Hexagonal ScMn4O8 from first principles

The starting structure is that of ScMo3ZnO8 (P63mc), with Mo replaced by Mn, and Zn replaced by Mn.

VASP relaxed the atoms and the lattice in PBE+U, with PBE PAW potentials (O, Sc_sv, Mn_pv), a 520 eV cutoff, Gaussian smearing of 0.05 eV, U = 3.9 eV on Mn d and 5×5×3 k-points along the computed cell's own vectors. r2SCAN was run once at that geometry, with no U, from the same starting spins. The spins are collinear and spin–orbit coupling is left out, so no moment has an orbital part. An atom's moment is the part within a sphere round it, so the atoms' moments needn't add up to the cell's. In a test, such moments on V to Ni lay typically 0.2 to 0.4 μB from measured ordered moments. In a test, a search of spin orders like the one below ended with antiparallel spins for three in four known antiferromagnets, and with parallel ones for seven in eight ferromagnets.

Computing times, on virtual CPUs of a shared server
Method | k-points | Work | Runs | Total CPU time
PBE+U (VASP) | 5×5×3 | 1 cell of 26 atoms, relaxed | 6 | 4.4 h
r2SCAN (VASP) | 5×5×3 | 1 cell of 26 atoms, fixed geometry | 1 | 63 min
A total includes any relaxation, mostly from another method's geometry, and further runs for band edges, spin states, other properties or references, whose cells and meshes can differ.

A machine-learned potential finds that the relaxed structure, once disturbed, distorts and gains about 12 meV per atom or more. In a metal, r2SCAN tends to overstate moments. The PBE+U formation energy is against the pure elements, each relaxed by the same method but with no U on Mn. It includes the fitted corrections of Wang et al. (2021) that the Materials Project uses: −0.687 eV for each O and −1.668 eV for each Mn. In a test on known compounds, such values lay typically 0.05 eV per atom from measured enthalpies, and over 0.18 in one case of ten. It doesn't show whether the crystal is stable against other compounds.

The crystal is hexagonal (P63mc). Its 26-atom cell in fractional coordinates:
a, b, c = 5.999, 5.999, 9.514 Å; α, β, γ = 90°, 90°, 120°
O 0.1618 0.3236 0.6475
O 0.8382 0.1618 0.1475
O 0.3236 0.1618 0.1475
O 0.6764 0.8382 0.6475
O 0.1618 0.8382 0.6475
O 0.8382 0.6764 0.1475
O 0.4789 0.9578 0.3669
O 0.5211 0.4789 0.8669
O 0.9578 0.4789 0.8669
O 0.0422 0.5211 0.3669
O 0 0 0.8558
O 0 0 0.3558
O 0.6667 0.3333 0.6392
O 0.3333 0.6667 0.1392
O 0.5211 0.0422 0.8669
O 0.4789 0.5211 0.3669
Sc 0.3333 0.6667 0.5358
Sc 0.6667 0.3333 0.0358
Mn 0.3333 0.6667 0.9224
Mn 0.6667 0.3333 0.4224
Mn 0.1636 0.8364 0.2488
Mn 0.8364 0.6728 0.7488
Mn 0.6728 0.8364 0.2488
Mn 0.3272 0.1636 0.7488
Mn 0.8364 0.1636 0.7488
Mn 0.1636 0.3272 0.2488

Spin moments in μB, in the same order of atoms:
PBE+U: −0.07 −0.07 −0.07 −0.07 −0.07 −0.07 −0.10 −0.10 −0.10 −0.10 −0.13 −0.13 −0.09 −0.09 −0.10 −0.10 0.05 0.05 4.51 4.51 3.58 3.58 3.58 3.58 3.58 3.58
r2SCAN: 0.01 0.01 0.01 0.01 0.01 0.01 −0.03 −0.03 −0.03 −0.03 0.02 0.02 −0.01 −0.01 −0.03 −0.03 0.06 0.06 4.38 4.38 3.36 3.36 3.36 3.36 3.36 3.36

Net spin moment of the 26-atom cell: PBE+U gives 30.00 μB, r2SCAN gives 30.00 μB
Formation energy: PBE+U gives −2.296 eV/atom
Volume: PBE+U gives 11.40 Å³ per atom

In PBE+U the state given has parallel spins, and no gap or one of under 0.1 eV. Its spins started with sizes of 5 μB on Mn. The crystal was first relaxed from a start with parallel spins, and two other patterns of signs were then tried at that geometry. The first state is the one given. The nearest other had antiparallel spins that don't cancel, with a net moment of 10.00 μB for this cell, and lay 41 meV per atom of Mn above it. An order that wasn't tried may lie lower. The relaxation kept the symmetry of the atoms and their starting spins. Any distortions of under 0.02 Å were then averaged out.